Relaxed structures: Cd2ZnS3

Films of Cd2ZnS3 were cut with (010) or (100) faces. Each has the bulk's composition, and bare surfaces. Indices refer to the conventional cell of the ordered crystal (Pmn21). On the cubic axes of the simpler crystal in which Zn and Cd aren't told apart, (010) is of the type {110} and (100) is of the type {110}. The in-plane lattice was held at the bulk's, and all atoms relaxed.

Cd2ZnS3 (Pmn21), relaxed in HSE06:
{"group": "Pmn2_1", "cell": {"a": 4.037, "b": 12.242, "c": 5.708}, "sites": [["Cd", "2a", 0, 0.236, 0.0022], ["Cd", "2a", 0, 0.5884, 0.9989], ["S", "2a", 0, 0.0713, 0.2763], ["S", "2a", 0, 0.4129, 0.2337], ["S", "2a", 0, 0.7645, 0.2334], ["Zn", "2a", 0, 0.9245, 0.0056]]}

Cd2ZnS3 (Pmn21), relaxed in PBEsol:
{"group": "Pmn2_1", "cell": {"a": 3.987, "b": 12.116, "c": 5.642}, "sites": [["Cd", "2a", 0, 0.2351, 0.0029], ["Cd", "2a", 0, 0.5887, 0], ["S", "2a", 0, 0.0705, 0.2776], ["S", "2a", 0, 0.4126, 0.2326], ["S", "2a", 0, 0.7653, 0.2322], ["Zn", "2a", 0, 0.9249, 0.0047]]}

Cd2ZnS3 (Pmn21), relaxed in r2SCAN+D4:
{"group": "Pmn2_1", "cell": {"a": 4.0, "b": 12.197, "c": 5.658}, "sites": [["Cd", "2a", 0, 0.2344, 0.0034], ["Cd", "2a", 0, 0.5888, 0.0005], ["S", "2a", 0, 0.0699, 0.2784], ["S", "2a", 0, 0.4123, 0.2311], ["S", "2a", 0, 0.7658, 0.2312], ["Zn", "2a", 0, 0.9251, 0.0053]]}

The (010) surface of Cd2ZnS3 (Pmn21), 12.1 Å film, relaxed in HSE06:
12
Lattice="5.7075 0 0 0 4.0373 0 0 0 22.9981" pbc="T T F"
S 4.163 2.019 6.273
Cd 5.409 0 6.875
Cd 2.959 2.019 8.489
S 1.423 0 8.665
Zn 0.104 0 10.628
S 4.491 2.019 10.582
S 1.637 0 12.416
Zn 2.958 2.019 12.37
S 4.277 2.019 14.333
Cd 0.106 0 14.509
Cd 2.555 2.019 16.123
S 1.309 0 16.725

The (010) surface of Cd2ZnS3 (Pmn21), 12.1 Å film, relaxed in PBEsol:
12
Lattice="5.6424 0 0 0 3.9866 0 0 0 22.9981" pbc="T T F"
S 4.099 1.993 6.297
Cd 5.327 0 6.966
Cd 2.944 1.993 8.516
S 1.414 0 8.713
Zn 0.104 0 10.647
S 4.451 1.993 10.594
S 1.63 0 12.405
Zn 2.925 1.993 12.352
S 4.235 1.993 14.285
Cd 0.123 0 14.482
Cd 2.505 1.993 16.033
S 1.277 0 16.701

The (010) surface of Cd2ZnS3 (Pmn21), 12.1 Å film, relaxed in r2SCAN:
12
Lattice="5.6821 0 0 0 4.0177 0 0 0 22.9981" pbc="T T F"
S 4.125 2.009 6.263
Cd 5.374 0 6.901
Cd 2.961 2.009 8.498
S 1.415 0 8.687
Zn 0.108 0 10.638
S 4.484 2.009 10.593
S 1.643 0 12.405
Zn 2.949 2.009 12.36
S 4.256 2.009 14.311
Cd 0.12 0 14.5
Cd 2.533 2.009 16.097
S 1.284 0 16.735

The (010) surface of Cd2ZnS3 (Pmn21), 12.1 Å film, relaxed in r2SCAN+D4:
12
Lattice="5.6587 0 0 0 4.0003 0 0 0 22.9981" pbc="T T F"
S 4.101 2 6.267
Cd 5.356 0 6.911
Cd 2.954 2 8.506
S 1.409 0 8.699
Zn 0.105 0 10.643
S 4.466 2 10.595
S 1.637 0 12.403
Zn 2.934 2 12.355
S 4.238 2 14.3
Cd 0.124 0 14.492
Cd 2.527 2 16.087
S 1.272 0 16.731

The (100) surface of Cd2ZnS3 (Pmn21), 8.0 Å film, relaxed in HSE06:
24
Lattice="12.2419 0 0 0 5.7075 0 0 0 18.9803" pbc="T T F"
S 7.162 4.18 6.19
S 2.88 4.13 6.284
S 11.377 4.356 6.483
Cd 5.047 3.08 6.821
Cd 9.28 3.119 6.88
Zn 0.976 3.142 7.031
Cd 2.938 5.613 8.311
Cd 7.185 5.573 8.282
Zn 11.287 5.66 8.397
S 9.315 1.247 8.531
S 5.076 1.265 8.535
S 0.903 1.442 8.573
S 2.927 4.101 10.45
S 7.166 4.119 10.446
S 11.339 4.296 10.407
Zn 0.955 2.806 10.583
Cd 5.057 2.719 10.699
Cd 9.304 2.759 10.669
Zn 11.266 0.288 11.95
Cd 2.962 0.265 12.1
Cd 7.195 0.227 12.159
S 0.865 1.502 12.497
S 9.362 1.276 12.696
S 5.08 1.326 12.79

The (100) surface of Cd2ZnS3 (Pmn21), 8.0 Å film, relaxed in PBEsol:
24
Lattice="12.1161 0 0 0 5.6424 0 0 0 18.9803" pbc="T T F"
S 7.089 4.135 6.194
S 2.842 4.083 6.292
S 11.267 4.319 6.502
Cd 4.994 3.067 6.892
Cd 9.183 3.106 6.953
Zn 0.968 3.12 7.086
Cd 2.9 5.536 8.318
Cd 7.113 5.495 8.284
Zn 11.176 5.586 8.412
S 5.022 1.235 8.558
S 9.225 1.217 8.551
S 0.889 1.421 8.591
S 2.891 4.038 10.429
S 7.094 4.056 10.422
S 11.227 4.243 10.389
Zn 0.94 2.765 10.568
Cd 5.003 2.674 10.697
Cd 9.217 2.715 10.662
Zn 11.148 0.299 11.894
Cd 2.933 0.284 12.027
Cd 7.122 0.245 12.088
S 0.849 1.498 12.478
S 9.274 1.262 12.688
S 5.028 1.313 12.786

The (100) surface of Cd2ZnS3 (Pmn21), 8.0 Å film, relaxed in r2SCAN:
24
Lattice="12.2359 0 0 0 5.6821 0 0 0 18.9803" pbc="T T F"
S 7.159 4.156 6.179
S 2.865 4.099 6.279
S 11.381 4.349 6.497
Cd 5.041 3.079 6.853
Cd 9.279 3.121 6.915
Zn 0.973 3.141 7.056
Cd 7.185 5.54 8.276
Cd 2.921 5.583 8.306
Zn 11.287 5.635 8.407
S 5.07 1.242 8.546
S 9.321 1.227 8.541
S 0.892 1.442 8.578
S 2.915 4.068 10.439
S 7.166 4.083 10.434
S 11.344 4.284 10.402
Zn 0.948 2.794 10.573
Cd 5.05 2.699 10.704
Cd 9.315 2.742 10.674
Zn 11.263 0.3 11.925
Cd 7.195 0.238 12.127
Cd 2.957 0.28 12.065
S 0.854 1.508 12.483
S 9.371 1.258 12.701
S 5.077 1.314 12.801

The (100) surface of Cd2ZnS3 (Pmn21), 8.0 Å film, relaxed in r2SCAN+D4:
24
Lattice="12.1965 0 0 0 5.6587 0 0 0 18.9803" pbc="T T F"
S 7.136 4.141 6.177
S 2.857 4.084 6.275
S 11.344 4.337 6.497
Cd 5.026 3.064 6.861
Cd 9.249 3.106 6.923
Zn 0.969 3.129 7.058
Cd 7.163 5.515 8.275
Cd 2.91 5.559 8.303
Zn 11.251 5.61 8.41
S 5.053 1.235 8.553
S 9.29 1.222 8.55
S 0.889 1.437 8.582
S 2.906 4.051 10.43
S 7.143 4.064 10.427
S 11.308 4.267 10.398
Zn 0.945 2.781 10.571
Cd 5.034 2.686 10.706
Cd 9.286 2.73 10.677
Zn 11.227 0.299 11.922
Cd 7.171 0.235 12.12
Cd 2.948 0.277 12.058
S 0.853 1.508 12.484
S 9.34 1.255 12.705
S 5.06 1.311 12.804
